Relaxed structures: CaH4SeO6

One point defect at a time was put into CaH4SeO6: H vacancy (site 1 of 2); O vacancy (next to 1 Se); O vacancy (next to 2 H). The perfect cell has 24 atoms. Its lattice was held, and the atoms relaxed.

CaH4SeO6 (C2/c), relaxed in HSE06 (VASP):
{"group": "C2/c", "cell": {"a": 6.618, "b": 15.461, "c": 5.83, "beta": 116.01}, "sites": [["Ca", "4e", 0, 0.1696, 0.75], ["H", "8f", 0.2381, 0.0067, 0.073], ["H", "8f", 0.2457, 0.086, 0.2435], ["O", "8f", 0.0974, 0.2709, 0.089], ["O", "8f", 0.2098, 0.0686, 0.0688], ["O", "8f", 0.2174, 0.3897, 0.4361], ["Se", "4e", 0, 0.331, 0.25]]}

CaH4SeO6 (C2/c), relaxed in PBEsol (VASP):
{"group": "C2/c", "cell": {"a": 6.562, "b": 15.306, "c": 5.784, "beta": 116.62}, "sites": [["Ca", "4e", 0, 0.1671, 0.75], ["H", "8f", 0.2417, 0.0036, 0.0735], ["H", "8f", 0.2499, 0.4146, 0.752], ["O", "8f", 0.1039, 0.2698, 0.0905], ["O", "8f", 0.2151, 0.0675, 0.0685], ["O", "8f", 0.2239, 0.3911, 0.4452], ["Se", "4e", 0, 0.331, 0.25]]}

CaH4SeO6 (C2/c), relaxed in GAM (VASP):
{"group": "C2/c", "cell": {"a": 6.661, "b": 15.612, "c": 5.885, "beta": 115.89}, "sites": [["Ca", "4e", 0, 0.1698, 0.75], ["H", "8f", 0.2382, 0.0083, 0.0751], ["H", "8f", 0.2446, 0.0859, 0.2413], ["O", "8f", 0.097, 0.2706, 0.0867], ["O", "8f", 0.2092, 0.069, 0.0698], ["O", "8f", 0.22, 0.3895, 0.4341], ["Se", "4e", 0, 0.3307, 0.25]]}

CaH4SeO6 (C2/c), relaxed in optB88-vdW (SIESTA):
{"group": "C2/c", "cell": {"a": 6.57, "b": 15.489, "c": 5.838, "beta": 117.03}, "sites": [["Ca", "4e", 0, 0.165, 0.75], ["H", "8f", 0.243, 0.4153, 0.7529], ["H", "8f", 0.249, 0.0029, 0.0762], ["O", "8f", 0.1122, 0.2675, 0.0925], ["O", "8f", 0.2237, 0.0667, 0.0685], ["O", "8f", 0.2342, 0.3903, 0.4511], ["Se", "4e", 0, 0.3294, 0.25]]}

A neutral H vacancy (site 1 of 2) in CaH4SeO6 (C2/c), 24-atom cell, spin-polarized, relaxed in HSE06 (VASP):
23
Lattice="2.5669 0 -5.2344 -4.0512 0 -5.2477 -3.309 7.7303 -0.0066" pbc="T T T"
Ca -2.184 2.676 -9.184
H -3.927 6.408 -9.168
O -1.303 1.206 -7.467
O -4.466 5.922 -7.548
O -2.346 4.196 -7.386
Se -3.44 5.111 -6.569
H -1.62 1.365 -6.534
O -4.443 4.162 -5.68
H 1.13 0.15 -5.645
O 1.362 1.095 -5.609
O -2.502 6.073 -5.621
O -2.267 1.652 -4.959
O -6.228 6.643 -4.846
H -5.999 7.587 -4.836
O -0.369 3.585 -4.749
Se -1.376 2.578 -3.94
H -3.026 6.416 -3.941
O -0.362 1.696 -2.985
O -2.481 3.405 -3.048
O -3.234 6.672 -3.021
H -3.46 7.619 -3.04
H -0.958 1.354 -1.282
Ca -2.666 5.138 -1.332

A neutral H vacancy (site 1 of 2) in CaH4SeO6 (C2/c), 24-atom cell, spin-polarized, relaxed in PBEsol (VASP):
23
Lattice="2.5738 0 -5.1797 -3.9882 0 -5.1569 -3.281 7.6528 0.0114" pbc="T T T"
Ca -2.179 2.62 -9.031
H -3.869 6.424 -8.972
O -0.942 1.26 -7.61
O -4.438 5.936 -7.424
O -2.292 4.14 -7.246
H -1.142 1.412 -6.643
Se -3.412 5.075 -6.444
O -4.462 4.114 -5.576
H 1.102 0.102 -5.54
O 1.294 1.077 -5.527
O -2.452 6.019 -5.451
O -2.162 1.591 -5.022
H -5.914 7.579 -4.766
O -6.17 6.622 -4.732
O -0.362 3.604 -4.574
Se -1.361 2.474 -3.88
H -3.027 6.315 -3.867
O -2.525 3.278 -2.952
O -0.328 1.602 -2.892
O -3.273 6.564 -2.932
H -3.451 7.539 -2.945
H -0.993 1.311 -1.269
Ca -2.679 5.119 -1.235

A neutral H vacancy (site 1 of 2) in CaH4SeO6 (C2/c), 24-atom cell, spin-polarized, relaxed in r2SCAN (VASP):
23
Lattice="2.57 0 -5.2049 -3.9642 0 -5.173 -3.2671 7.7146 0.0159" pbc="T T T"
Ca -2.087 2.635 -9.091
H -3.792 6.447 -9.044
O -4.388 5.955 -7.456
O -1.113 1.162 -7.449
O -2.27 4.173 -7.317
H -1.432 1.322 -6.519
Se -3.361 5.102 -6.49
H 1.121 0.111 -5.604
O 1.323 1.068 -5.571
O -4.384 4.151 -5.605
O -2.393 6.042 -5.525
O -2.236 1.674 -4.937
O -6.077 6.67 -4.752
H -5.874 7.623 -4.755
O -0.325 3.612 -4.666
Se -1.336 2.572 -3.883
H -2.993 6.401 -3.88
O -2.45 3.38 -2.956
O -3.232 6.661 -2.966
H -3.423 7.618 -2.992
O -0.309 1.671 -2.938
H -0.974 1.32 -1.271
Ca -2.642 5.148 -1.276

A neutral H vacancy (site 1 of 2) in CaH4SeO6 (C2/c), 24-atom cell, spin-polarized, relaxed in GAM (VASP):
23
Lattice="2.5819 0 -5.2879 -4.0789 0 -5.3033 -3.3304 7.8058 -0.0077" pbc="T T T"
Ca -2.23 2.705 -9.258
H -3.972 6.522 -9.269
O -1.182 1.212 -7.688
O -4.539 6.021 -7.584
O -2.388 4.252 -7.468
H -1.433 1.354 -6.752
Se -3.488 5.174 -6.62
H 1.122 0.189 -5.693
O 1.351 1.127 -5.663
O -4.507 4.204 -5.726
O -2.513 6.126 -5.66
O -2.261 1.664 -5.058
O -6.294 6.724 -4.892
H -6.047 7.656 -4.902
O -0.4 3.663 -4.742
Se -1.394 2.569 -3.982
H -3.061 6.47 -3.945
O -0.343 1.691 -3.026
O -2.535 3.371 -3.038
O -3.272 6.714 -3.031
H -3.48 7.656 -3.049
H -0.976 1.366 -1.276
Ca -2.717 5.184 -1.311

A neutral H vacancy (site 1 of 2) in CaH4SeO6 (C2/c), 24-atom cell, spin-polarized, relaxed in optB88-vdW (SIESTA):
23
Lattice="2.6057 0 -5.2246 -3.9641 0 -5.1651 -3.2849 7.7445 0.0298" pbc="T T T"
Ca -2.089 2.605 -9.086
H -3.769 6.551 -9.009
O -0.929 1.153 -7.633
O -4.434 6.076 -7.448
O -2.215 4.176 -7.3
H -1.178 1.294 -6.663
Se -3.371 5.138 -6.475
H 1.118 0.089 -5.595
O 1.302 1.073 -5.579
O -4.484 4.148 -5.615
O -2.342 6.067 -5.435
O -2.237 1.688 -5.06
H -5.866 7.707 -4.764
O -6.078 6.732 -4.727
O -0.274 3.693 -4.575
Se -1.339 2.546 -3.886
H -3.023 6.392 -3.863
H -3.47 7.632 -2.966
O -0.263 1.614 -2.899
O -2.538 3.348 -2.906
O -3.289 6.65 -2.93
H -1.007 1.303 -1.282
Ca -2.677 5.201 -1.219

A neutral O vacancy (next to 1 Se) in CaH4SeO6 (C2/c), 24-atom cell, relaxed in HSE06 (VASP):
23
Lattice="2.5669 0 -5.2344 -4.0512 0 -5.2477 -3.309 7.7303 -0.0066" pbc="T T T"
Ca -2.115 2.522 -9.442
H -3.901 6.607 -8.982
O -1.644 1.154 -7.542
H -1.378 0.216 -7.444
O -4.365 6.188 -7.366
Se -3.318 5.005 -6.753
H -1.826 1.467 -6.636
O 1.262 0.886 -5.686
O -4.415 4.253 -5.699
O -2.236 5.819 -5.746
H -2.136 7.64 -5.681
O -2.399 1.9 -4.928
H -2.631 0.047 -4.677
O -6.203 6.842 -4.668
O -0.284 3.592 -4.63
H -2.914 6.173 -3.993
Se -1.43 2.7 -3.851
H -3.468 7.399 -3.192
O -3.211 6.469 -3.109
O -2.473 3.612 -2.969
O -0.556 1.644 -2.95
H -1.135 1.142 -1.382
Ca -2.432 5.314 -1.15

A neutral O vacancy (next to 1 Se) in CaH4SeO6 (C2/c), 24-atom cell, relaxed in PBEsol (VASP):
23
Lattice="2.5738 0 -5.1797 -3.9882 0 -5.1569 -3.281 7.6528 0.0114" pbc="T T T"
Ca -2.048 2.465 -9.291
H -3.812 6.552 -8.837
O -1.549 1.124 -7.433
H -1.295 0.161 -7.332
O -4.308 6.145 -7.297
Se -3.239 4.959 -6.652
H -1.743 1.441 -6.511
O 1.258 0.868 -5.607
O -4.366 4.186 -5.615
O -2.181 5.798 -5.596
H -2.097 7.52 -5.587
O -2.359 1.857 -4.902
H -2.581 0.101 -4.624
O -6.086 6.791 -4.589
O -0.227 3.587 -4.55
H -2.883 6.118 -3.949
Se -1.397 2.672 -3.787
H -3.459 7.355 -3.126
O -3.207 6.405 -3.048
O -0.505 1.601 -2.874
O -2.487 3.579 -2.917
H -1.118 1.131 -1.372
Ca -2.404 5.287 -1.126

A neutral O vacancy (next to 1 Se) in CaH4SeO6 (C2/c), 24-atom cell, relaxed in r2SCAN (VASP):
23
Lattice="2.57 0 -5.2049 -3.9642 0 -5.173 -3.2671 7.7146 0.0159" pbc="T T T"
Ca -2.05 2.512 -9.289
H -3.763 6.598 -8.897
O -1.508 1.101 -7.457
H -1.271 0.151 -7.363
O -4.269 6.139 -7.321
Se -3.215 4.963 -6.672
H -1.696 1.414 -6.55
O -2.155 5.819 -5.654
O 1.234 0.882 -5.623
O -4.326 4.221 -5.611
H -2.094 7.614 -5.607
O -2.352 1.888 -4.889
H -2.566 0.087 -4.625
O -0.256 3.629 -4.591
O -6.047 6.852 -4.605
H -2.874 6.183 -3.954
Se -1.395 2.714 -3.805
H -3.432 7.416 -3.156
O -3.183 6.48 -3.07
O -0.479 1.678 -2.896
O -2.472 3.609 -2.922
H -1.132 1.147 -1.342
Ca -2.401 5.314 -1.134

A neutral O vacancy (next to 1 Se) in CaH4SeO6 (C2/c), 24-atom cell, relaxed in GAM (VASP):
23
Lattice="2.5819 0 -5.2879 -4.0789 0 -5.3033 -3.3304 7.8058 -0.0077" pbc="T T T"
Ca -2.125 2.552 -9.54
H -3.918 6.678 -9.113
O -1.667 1.173 -7.619
H -1.4 0.246 -7.519
O -4.412 6.246 -7.44
Se -3.34 5.055 -6.822
H -1.837 1.484 -6.719
O -4.451 4.28 -5.753
O -2.227 5.872 -5.811
O 1.259 0.905 -5.737
H -2.146 7.743 -5.733
O -2.421 1.913 -4.975
H -2.634 0.021 -4.735
O -0.277 3.635 -4.676
O -6.239 6.904 -4.736
H -2.938 6.241 -4.019
Se -1.436 2.726 -3.886
H -3.502 7.448 -3.229
O -3.241 6.526 -3.143
O -0.539 1.663 -2.978
O -2.503 3.645 -2.994
H -1.158 1.15 -1.374
Ca -2.447 5.351 -1.168

A neutral O vacancy (next to 1 Se) in CaH4SeO6 (C2/c), 24-atom cell, relaxed in optB88-vdW (SIESTA):
23
Lattice="2.6057 0 -5.2246 -3.9641 0 -5.1651 -3.2849 7.7445 0.0298" pbc="T T T"
Ca -2.012 2.473 -9.306
H -3.723 6.643 -8.906
O -1.469 1.098 -7.468
H -1.218 0.126 -7.355
O -4.3 6.191 -7.375
Se -3.19 4.979 -6.684
H -1.632 1.43 -6.538
O 1.234 0.873 -5.632
O -4.384 4.206 -5.622
O -2.111 5.866 -5.588
H -2.109 7.608 -5.608
O -2.359 1.896 -4.95
H -2.522 0.124 -4.642
O -5.988 6.891 -4.604
O -0.169 3.701 -4.536
H -2.896 6.2 -3.967
Se -1.385 2.737 -3.78
H -3.514 7.435 -3.159
O -3.228 6.489 -3.06
O -0.422 1.648 -2.854
O -2.567 3.626 -2.892
H -1.142 1.137 -1.35
Ca -2.401 5.377 -1.132

A neutral O vacancy (next to 2 H) in CaH4SeO6 (C2/c), 24-atom cell, relaxed in HSE06 (VASP):
23
Lattice="2.5669 0 -5.2344 -4.0512 0 -5.2477 -3.309 7.7303 -0.0066" pbc="T T T"
Ca -2.146 2.672 -9.204
H -3.83 6.428 -9.164
H -1.528 0.694 -7.569
O -4.391 5.958 -7.536
O -2.36 4.13 -7.376
H -1.633 1.257 -7.087
Se -3.412 5.091 -6.56
O -4.45 4.186 -5.661
H 1.163 0.104 -5.605
O 1.356 1.058 -5.586
O -2.434 6.011 -5.606
O -6.162 6.662 -4.85
H -5.943 7.611 -4.861
O -2.429 1.665 -4.755
O -0.382 3.512 -4.737
Se -1.396 2.565 -3.859
H -2.996 6.366 -3.912
O -3.218 6.633 -2.999
H -3.445 7.579 -3.03
O -0.359 1.658 -2.946
O -2.42 3.456 -2.935
H -0.92 1.302 -1.251
Ca -2.665 5.12 -1.272

A neutral O vacancy (next to 2 H) in CaH4SeO6 (C2/c), 24-atom cell, relaxed in PBEsol (VASP):
23
Lattice="2.5738 0 -5.1797 -3.9882 0 -5.1569 -3.281 7.6528 0.0114" pbc="T T T"
Ca -2.072 2.612 -9.069
H -3.729 6.364 -8.998
H -1.455 0.672 -7.469
O -4.328 5.931 -7.452
O -2.258 4.076 -7.254
H -1.581 1.245 -6.975
Se -3.347 5.047 -6.454
O -4.421 4.128 -5.571
H 1.169 0.055 -5.538
O 1.342 1.033 -5.519
O -2.362 5.972 -5.465
O -6.048 6.602 -4.754
H -5.842 7.574 -4.762
O -2.396 1.623 -4.737
O -0.313 3.496 -4.663
H -2.966 6.307 -3.866
Se -1.361 2.532 -3.807
H -3.413 7.546 -2.969
O -0.316 1.614 -2.863
O -2.427 3.419 -2.887
O -3.207 6.576 -2.938
H -0.915 1.279 -1.251
Ca -2.634 5.098 -1.242

A neutral O vacancy (next to 2 H) in CaH4SeO6 (C2/c), 24-atom cell, relaxed in r2SCAN (VASP):
23
Lattice="2.57 0 -5.2049 -3.9642 0 -5.173 -3.2671 7.7146 0.0159" pbc="T T T"
Ca -2.05 2.637 -9.089
H -3.69 6.43 -9.054
H -1.408 0.672 -7.502
O -4.315 5.948 -7.458
O -2.256 4.117 -7.286
H -1.535 1.218 -7.007
Se -3.327 5.078 -6.473
H 1.164 0.077 -5.571
O -4.373 4.161 -5.577
O 1.329 1.04 -5.548
O -2.346 6.005 -5.506
O -6.004 6.663 -4.767
H -5.801 7.619 -4.777
O -2.375 1.66 -4.736
O -0.323 3.533 -4.688
H -2.98 6.367 -3.859
Se -1.344 2.567 -3.822
H -3.407 7.594 -2.981
O -0.295 1.657 -2.901
O -2.391 3.443 -2.89
O -3.224 6.635 -2.949
H -0.911 1.286 -1.232
Ca -2.624 5.126 -1.246

A neutral O vacancy (next to 2 H) in CaH4SeO6 (C2/c), 24-atom cell, relaxed in GAM (VASP):
23
Lattice="2.5819 0 -5.2879 -4.0789 0 -5.3033 -3.3304 7.8058 -0.0077" pbc="T T T"
Ca -2.16 2.703 -9.301
H -3.854 6.502 -9.278
H -1.547 0.704 -7.615
O -4.437 6.034 -7.599
O -2.375 4.176 -7.47
H -1.687 1.258 -7.14
Se -3.436 5.146 -6.629
H 1.172 0.13 -5.669
O -4.489 4.224 -5.719
O -2.427 6.064 -5.667
O 1.37 1.075 -5.647
O -6.205 6.72 -4.906
H -5.979 7.659 -4.918
O -2.458 1.682 -4.811
O -0.381 3.552 -4.799
Se -1.405 2.59 -3.907
H -3.011 6.431 -3.936
H -3.46 7.629 -3.067
O -0.342 1.675 -2.991
O -2.445 3.49 -2.966
O -3.224 6.694 -3.03
H -0.93 1.31 -1.254
Ca -2.685 5.162 -1.287

A neutral O vacancy (next to 2 H) in CaH4SeO6 (C2/c), 24-atom cell, relaxed in optB88-vdW (SIESTA):
23
Lattice="2.6057 0 -5.2246 -3.9641 0 -5.1651 -3.2849 7.7445 0.0298" pbc="T T T"
Ca -2.03 2.602 -9.088
H -3.63 6.459 -9.038
H -1.385 0.654 -7.534
O -4.337 6.006 -7.49
O -2.168 4.101 -7.262
H -1.443 1.251 -7.028
Se -3.318 5.094 -6.463
H 1.146 0.058 -5.595
O 1.301 1.047 -5.569
O -4.448 4.144 -5.583
O -2.286 6.039 -5.438
O -2.404 1.658 -4.815
O -5.968 6.692 -4.752
H -5.774 7.673 -4.758
O -0.234 3.591 -4.656
H -2.989 6.387 -3.861
Se -1.341 2.579 -3.83
H -3.44 7.637 -2.972
O -0.253 1.63 -2.857
O -2.474 3.461 -2.889
O -3.24 6.658 -2.928
H -0.946 1.288 -1.251
Ca -2.631 5.178 -1.231
